Crystal record: Sc2HfZrN4 (P4/mmm)

Sc2HfZrN4 was built from ScHfN2 (P4/mmm) by making a 1 + 1 superlattice of Hf and Zr (001) planes.

The geometry is from r2SCAN (VASP, 520 eV cutoff) under symmetry constraints. Single-point runs followed with RPA@r2SCAN (VASP). Values from PBEsol (VASP) and the machine-learned potential PET-OMAD-S follow a separate relaxation.

Computing times, on virtual CPUs of a shared Intel Xeon server
Method | k-points | One run
r2SCAN (VASP) | 12×12×4 | not given
r2SCAN (GPAW) | 12×12×4 | 9.2 min on 6 CPUs
PBEsol (VASP) | 12×12×4 | not given
r2SCAN+rVV10 (VASP) | 12×12×4 | not given
r2SCAN-L (VASP) | 12×12×4 | not given
HSE06 (VASP) | 12×12×4 | not given
RPA@r2SCAN (VASP) | n/a | not given
PET-OMAD-S | n/a | under 1 s on 1 CPU
One run is the wall time to compute the 8-atom cell from scratch, at fixed geometry with those k-points, plus any analysis of its bands, orbitals and charges, which differs between methods. HSE06 (VASP) takes its exact exchange from every second k-point along each axis. The RPA's time for a cell covers about twenty starts of its program, on the primitive cell and several k-meshes, which count as one run.

The RPA's numerical error is about 5 meV per atom in a crystal with a clear gap and 15 in one without, or at times three times that, so it doesn't resolve smaller differences. The density of states is a broadened average over interpolated bands, and can be 20% or more from the value at the Fermi level itself. The k-mesh alone can make changes of about 3% in the density of states, so its trend here is hardly resolved.

Tetragonal, P4/mmm (No. 123), with a = 3.199 Å, c = 9.043 Å
N 1a (0, 0, 0), 1b (0, 0, 1/2), 2h (1/2, 1/2, 0.254)
Sc 2g (0, 0, 0.250)
Zr 1c (1/2, 1/2, 0)
Hf 1d (1/2, 1/2, 1/2)

Formation energy (eV/atom): r2SCAN gives −2.169, PBEsol gives −2.103, RPA@r2SCAN gives −1.995, PET-OMAD-S gives −2.093
Volume per atom (Å³): r2SCAN gives 11.57, PBEsol gives 11.33, PET-OMAD-S gives 11.31
Bulk modulus (GPa): PET-OMAD-S gives 226
Density of states within 0.4 eV of E_F (states/eV per atom): r2SCAN gives 0.21, PBEsol gives 0.22

It has no band gap in r2SCAN, and the states at the Fermi level are mainly Sc d and Zr d. It has none in HSE06 either.

At 0 K, PET-OMAD-S finds no imaginary vibration in a supercell of 32 atoms.